Computed properties of Ba2Au3 (Cmcm)

The starting structure is a calculated one from the Alexandria database (agm005529868).

The geometry is from r2SCAN (VASP, 520 eV cutoff) under symmetry constraints. Values from PBEsol (VASP) and the machine-learned potential PET-OMAD-S follow a separate relaxation.

Computing times, on virtual CPUs of a shared Intel Xeon server
Method | k-points | One run
r2SCAN (VASP) | 8×7×8 | not given
r2SCAN (GPAW) | 8×7×8 | 36 min on 8 CPUs
PBEsol (VASP) | 8×7×8 | not given
PET-OMAD-S | n/a | under 1 s on 1 CPU
One run is the wall time to compute the 10-atom cell from scratch, at fixed geometry with those k-points, plus any analysis of its bands, orbitals and charges, which differs between methods.

The density of states is a broadened average over interpolated bands, and can be 20% or more from the value at the Fermi level itself.

The crystal is orthorhombic, Cmcm (No. 63), with a = 4.335 Å, b = 29.889 Å, c = 4.759 Å. Its sites are Ba 4c (0, 0.0693, 3/4), 4c (0, 0.2012, 1/4); Au 4c (0, 0.6172, 1/4), 4c (0, 0.5241, 1/4), 4c (0, 0.3229, 1/4).

Formation energy (eV/atom): r2SCAN gives −0.814, PBEsol gives −0.679, PET-OMAD-S gives −0.641
Volume per atom (Å³): r2SCAN gives 30.83, PBEsol gives 29.30, PET-OMAD-S gives 29.43
Bulk modulus (GPa): PET-OMAD-S gives 39
Density of states within 0.4 eV of E_F (states/eV per atom): r2SCAN gives 0.48, PBEsol gives 0.50

It has no band gap in r2SCAN.

At 0 K, PET-OMAD-S finds no imaginary vibration in a supercell of 80 atoms.